Relaxed structures: MgTe

A uniaxial stress strained MgTe along [100]. Positive strain is tensile. The atoms and the rest of the lattice relaxed, so that the only stress is the imposed one.

MgTe (P42/mnm), relaxed in HSE06 (VASP):
{"group": "P4_2/mnm", "cell": {"a": 7.798, "c": 4.626}, "sites": [["Mg", "4f", 0.1701, 0.1701, 0], ["Te", "4g", 0.1902, 0.8098, 0]]}

MgTe (P42/mnm), relaxed in WC (GPAW):
{"group": "P4_2/mnm", "cell": {"a": 7.758, "c": 4.634}, "sites": [["Mg", "4f", 0.1701, 0.1701, 0], ["Te", "4g", 0.1911, 0.8089, 0]]}

MgTe (P42/mnm), relaxed in r2SCAN+SOC (VASP):
{"group": "P4_2/mnm", "cell": {"a": 7.785, "c": 4.641}, "sites": [["Mg", "4f", 0.1691, 0.1691, 0], ["Te", "4g", 0.1918, 0.8082, 0]]}

MgTe (P42/mnm), -1% uniaxial strain along [100], relaxed in HSE06 (VASP):
{"group": "Pnnm", "cell": {"a": 7.721, "b": 7.858, "c": 4.628}, "sites": [["Mg", "4g", 0.1649, 0.1751, 0], ["Te", "4g", 0.1993, 0.8185, 0]]}

MgTe (P42/mnm), -1% uniaxial strain along [100], relaxed in PBEsol (VASP):
{"group": "Pnnm", "cell": {"a": 7.681, "b": 7.813, "c": 4.642}, "sites": [["Mg", "4g", 0.168, 0.1718, 0], ["Te", "4g", 0.1972, 0.8138, 0]]}

MgTe (P42/mnm), -1% uniaxial strain along [100], relaxed in r2SCAN (VASP):
{"group": "Pnnm", "cell": {"a": 7.708, "b": 7.854, "c": 4.637}, "sites": [["Mg", "4g", 0.1636, 0.1752, 0], ["Te", "4g", 0.2016, 0.8186, 0]]}

MgTe (P42/mnm), -1% uniaxial strain along [100], relaxed in r2SCAN+SOC (VASP):
{"group": "Pnnm", "cell": {"a": 7.707, "b": 7.858, "c": 4.638}, "sites": [["Mg", "4g", 0.1625, 0.176, 0], ["Te", "4g", 0.2029, 0.8196, 0]]}

MgTe (P42/mnm), -0.5% uniaxial strain along [100], relaxed in HSE06 (VASP):
{"group": "Pnnm", "cell": {"a": 7.76, "b": 7.828, "c": 4.628}, "sites": [["Mg", "4g", 0.1679, 0.1722, 0], ["Te", "4g", 0.1943, 0.8136, 0]]}

MgTe (P42/mnm), -0.5% uniaxial strain along [100], relaxed in r2SCAN (VASP):
{"group": "Pnnm", "cell": {"a": 7.747, "b": 7.819, "c": 4.64}, "sites": [["Mg", "4g", 0.1668, 0.1716, 0], ["Te", "4g", 0.1961, 0.8128, 0]]}

MgTe (P42/mnm), -0.5% uniaxial strain along [100], relaxed in r2SCAN+SOC (VASP):
{"group": "Pnnm", "cell": {"a": 7.746, "b": 7.826, "c": 4.64}, "sites": [["Mg", "4g", 0.1671, 0.1723, 0], ["Te", "4g", 0.1962, 0.8136, 0]]}

MgTe (P42/mnm), +0.5% uniaxial strain along [100], relaxed in HSE06 (VASP):
{"group": "Pnnm", "cell": {"a": 7.764, "b": 7.838, "c": 4.624}, "sites": [["Mg", "4g", 0.1676, 0.1725, 0], ["Te", "4g", 0.1945, 0.8144, 0]]}

MgTe (P42/mnm), +0.5% uniaxial strain along [100], relaxed in r2SCAN (VASP):
{"group": "Pnnm", "cell": {"a": 7.751, "b": 7.825, "c": 4.636}, "sites": [["Mg", "4g", 0.1667, 0.1717, 0], ["Te", "4g", 0.1961, 0.8132, 0]]}

MgTe (P42/mnm), +0.5% uniaxial strain along [100], relaxed in r2SCAN+SOC (VASP):
{"group": "Pnnm", "cell": {"a": 7.751, "b": 7.824, "c": 4.639}, "sites": [["Mg", "4g", 0.1671, 0.1723, 0], ["Te", "4g", 0.1959, 0.8135, 0]]}

MgTe (P42/mnm), +1% uniaxial strain along [100], relaxed in HSE06 (VASP):
{"group": "Pnnm", "cell": {"a": 7.735, "b": 7.877, "c": 4.62}, "sites": [["Mg", "4g", 0.1662, 0.1739, 0], ["Te", "4g", 0.1975, 0.8176, 0]]}

MgTe (P42/mnm), +1% uniaxial strain along [100], relaxed in PBEsol (VASP):
{"group": "Pnnm", "cell": {"a": 7.714, "b": 7.837, "c": 4.622}, "sites": [["Mg", "4g", 0.1692, 0.1705, 0], ["Te", "4g", 0.1944, 0.813, 0]]}

MgTe (P42/mnm), +1% uniaxial strain along [100], relaxed in r2SCAN (VASP):
{"group": "Pnnm", "cell": {"a": 7.725, "b": 7.864, "c": 4.632}, "sites": [["Mg", "4g", 0.166, 0.1726, 0], ["Te", "4g", 0.1983, 0.8158, 0]]}

MgTe (P42/mnm), +1% uniaxial strain along [100], relaxed in WC (GPAW):
{"group": "Pnnm", "cell": {"a": 7.668, "b": 7.836, "c": 4.633}, "sites": [["Mg", "4g", 0.1641, 0.1756, 0], ["Te", "4g", 0.202, 0.8191, 0]]}

MgTe (P42/mnm), +1% uniaxial strain along [100], relaxed in r2SCAN+SOC (VASP):
{"group": "Pnnm", "cell": {"a": 7.719, "b": 7.863, "c": 4.635}, "sites": [["Mg", "4g", 0.1652, 0.174, 0], ["Te", "4g", 0.1996, 0.8173, 0]]}

MgTe (P42/mnm), +1% uniaxial strain along [100], other dimensions held, relaxed in HSE06 (VASP):
{"group": "Pnnm", "cell": {"a": 7.799, "b": 7.877, "c": 4.626}, "sites": [["Mg", "4g", 0.1681, 0.1722, 0], ["Te", "4g", 0.1934, 0.8146, 0]]}

MgTe (P42/mnm), +1% uniaxial strain along [100], other dimensions held, relaxed in r2SCAN (VASP):
{"group": "Pnnm", "cell": {"a": 7.786, "b": 7.864, "c": 4.639}, "sites": [["Mg", "4g", 0.1667, 0.1719, 0], ["Te", "4g", 0.1955, 0.814, 0]]}

MgTe (P42/mnm), +1% uniaxial strain along [100], other dimensions held, relaxed in r2SCAN+SOC (VASP):
{"group": "Pnnm", "cell": {"a": 7.785, "b": 7.863, "c": 4.641}, "sites": [["Mg", "4g", 0.1652, 0.1738, 0], ["Te", "4g", 0.1973, 0.8159, 0]]}
